Relaxed structures: KNa2CrO4

In KNa2CrO4, one K atom in 4 was replaced by Rb, Sr or Ba. All runs used one cell of 32 atoms, in which the atoms and the lattice relaxed.

Rb substituting for K in KNa2CrO4 (I-42m), 1 in 4, spin-polarized, relaxed in r2SCAN:
{"group": "I-4m2", "cell": {"a": 8.133, "c": 14.449}, "sites": [["Cr", "4e", 0, 0, 0.2522], ["Cr", "4f", 0, 0.5, 0.0025], ["K", "2b", 0, 0, 0.5], ["K", "2c", 0, 0.5, 0.25], ["K", "2d", 0, 0.5, 0.75], ["Na", "16j", 0.2485, 0.2508, 0.6275], ["O", "8i", 0, 0.175, 0.3168], ["O", "8i", 0, 0.1766, 0.8116], ["O", "8i", 0, 0.3297, 0.5664], ["O", "8i", 0, 0.3308, 0.0718], ["Rb", "2a", 0, 0, 0]]}

Rb substituting for K in KNa2CrO4 (I-42m), 1 in 4, spin-polarized, relaxed in PBEsol:
{"group": "I-4m2", "cell": {"a": 8.134, "c": 14.456}, "sites": [["Cr", "4e", 0, 0, 0.2519], ["Cr", "4f", 0, 0.5, 0.0023], ["K", "2b", 0, 0, 0.5], ["K", "2c", 0, 0.5, 0.25], ["K", "2d", 0, 0.5, 0.75], ["Na", "16j", 0.2486, 0.2506, 0.6259], ["O", "8i", 0, 0.1727, 0.3184], ["O", "8i", 0, 0.1741, 0.8139], ["O", "8i", 0, 0.3277, 0.5647], ["O", "8i", 0, 0.3288, 0.0699], ["Rb", "2a", 0, 0, 0]]}

Sr substituting for K in KNa2CrO4 (I-42m), 1 in 4, spin-polarized, relaxed in r2SCAN:
{"group": "I-4m2", "cell": {"a": 8.101, "c": 14.124}, "sites": [["Cr", "4e", 0, 0, 0.2376], ["Cr", "4f", 0, 0.5, 0.5069], ["K", "2b", 0, 0, 0.5], ["K", "2c", 0, 0.5, 0.25], ["K", "2d", 0, 0.5, 0.75], ["Na", "16j", 0.2406, 0.2501, 0.3751], ["O", "8i", 0, 0.1676, 0.8371], ["O", "8i", 0, 0.1742, 0.3068], ["O", "8i", 0, 0.318, 0.0582], ["O", "8i", 0, 0.321, 0.5713], ["Sr", "2a", 0, 0, 0]]}

Sr substituting for K in KNa2CrO4 (I-42m), 1 in 4, spin-polarized, relaxed in PBEsol:
{"group": "I-4m2", "cell": {"a": 8.098, "c": 14.087}, "sites": [["Cr", "4e", 0, 0, 0.2369], ["Cr", "4f", 0, 0.5, 0.5073], ["K", "2b", 0, 0, 0.5], ["K", "2c", 0, 0.5, 0.25], ["K", "2d", 0, 0.5, 0.75], ["Na", "16j", 0.2405, 0.2506, 0.3744], ["O", "8i", 0, 0.1683, 0.8374], ["O", "8i", 0, 0.1765, 0.304], ["O", "8i", 0, 0.3183, 0.0578], ["O", "8i", 0, 0.3214, 0.5723], ["Sr", "2a", 0, 0, 0]]}

Ba substituting for K in KNa2CrO4 (I-42m), 1 in 4, spin-polarized, relaxed in r2SCAN:
{"group": "I-4m2", "cell": {"a": 8.132, "c": 14.376}, "sites": [["Ba", "2a", 0, 0, 0], ["Cr", "4e", 0, 0, 0.2429], ["Cr", "4f", 0, 0.5, 0.5036], ["K", "2b", 0, 0, 0.5], ["K", "2c", 0, 0.5, 0.25], ["K", "2d", 0, 0.5, 0.75], ["Na", "16j", 0.2421, 0.2477, 0.3743], ["O", "8i", 0, 0.1691, 0.8291], ["O", "8i", 0, 0.1728, 0.3109], ["O", "8i", 0, 0.3211, 0.0623], ["O", "8i", 0, 0.3224, 0.5679]]}

Ba substituting for K in KNa2CrO4 (I-42m), 1 in 4, spin-polarized, relaxed in PBEsol:
{"group": "I-4m2", "cell": {"a": 8.125, "c": 14.326}, "sites": [["Ba", "2a", 0, 0, 0], ["Cr", "4e", 0, 0, 0.2416], ["Cr", "4f", 0, 0.5, 0.5045], ["K", "2b", 0, 0, 0.5], ["K", "2c", 0, 0.5, 0.25], ["K", "2d", 0, 0.5, 0.75], ["Na", "16j", 0.2419, 0.2484, 0.3732], ["O", "8i", 0, 0.1701, 0.8301], ["O", "8i", 0, 0.1755, 0.3077], ["O", "8i", 0, 0.3217, 0.0616], ["O", "8i", 0, 0.3233, 0.5697]]}
